Trigonal Gd2Fe5Si8 from first principles

The starting structure is Materials Project mp-1224923.

Method
VASP relaxed the atoms and the lattice in PBE+U, with PBE PAW potentials (Si, Fe_pv, Gd), a 520 eV cutoff, Gaussian smearing of 0.1 eV, U = 6 eV on Gd f and 8×8×2 k-points along the computed cell's own vectors. The spins are collinear and spin–orbit coupling is left out, so no moment has an orbital part. An atom's moment is the part within a sphere round it, so the atoms' moments needn't add up to the cell's. In a test, a search of spin orders like the one below ended with antiparallel spins for three in four known antiferromagnets, and with parallel ones for seven in eight ferromagnets.

Computing times, on virtual CPUs of a shared Intel Xeon server
Method | k-points | Work | Runs | Total CPU time
PBE+U (VASP) | 8×8×2 | 1 cell of 15 atoms, relaxed | 5 | 3.8 h
A total includes any relaxation, mostly from another method's geometry, and further runs for band edges, spin states, other properties or references, whose cells and meshes can differ.

The PBE+U formation energy is against the pure elements, each relaxed by the same method, and has no fitted corrections. In a test on known compounds, such values lay typically 0.05 eV per atom from measured enthalpies, and over 0.18 in one case of ten. It doesn't show whether the crystal is stable against other compounds.

Results
Net spin moment of the 15-atom cell: PBE+U gives 14.29 μB
Formation energy: PBE+U gives −0.549 eV/atom
Volume: PBE+U gives 14.28 Å³ per atom

In PBE+U the state given has parallel spins, and no gap or one of under 0.1 eV. Its spins started with sizes of 3 μB on Fe and 7 μB on Gd. The crystal was first relaxed from a start with the spin of Gd opposed to those of the 3d metals, and two other patterns of signs were then tried at that geometry. The first state is the one given. The nearest other had antiparallel spins that cancel, and lay within 1 meV per atom of Gd of it, above or below. So small a difference leaves the true order open. The relaxation kept the symmetry of the atoms and their starting spins. Any distortions of under 0.02 Å were then averaged out.

Structure
The crystal is trigonal, P-3m1 (No. 164), with a = 3.877 Å, c = 16.449 Å. These and the sites are of the conventional cell, and the computed one has 15 atoms.

Element | Site | Position | Spin moment in PBE+U (μB)
Si | 2d | 1/3, 2/3, 0.4486 | 0.00
Si | 2d | 1/3, 2/3, 0.0424 | 0.00
Si | 2c | 0, 0, 0.3588 | −0.01
Si | 2c | 0, 0, 0.1267 | −0.01
Fe | 2d | 2/3, 1/3, 0.4048 | −0.03
Fe | 2d | 2/3, 1/3, 0.0988 | −0.02
Fe | 1b | 0, 0, 1/2 | 0.00
Gd | 2d | 1/3, 2/3, 0.2448 | 6.90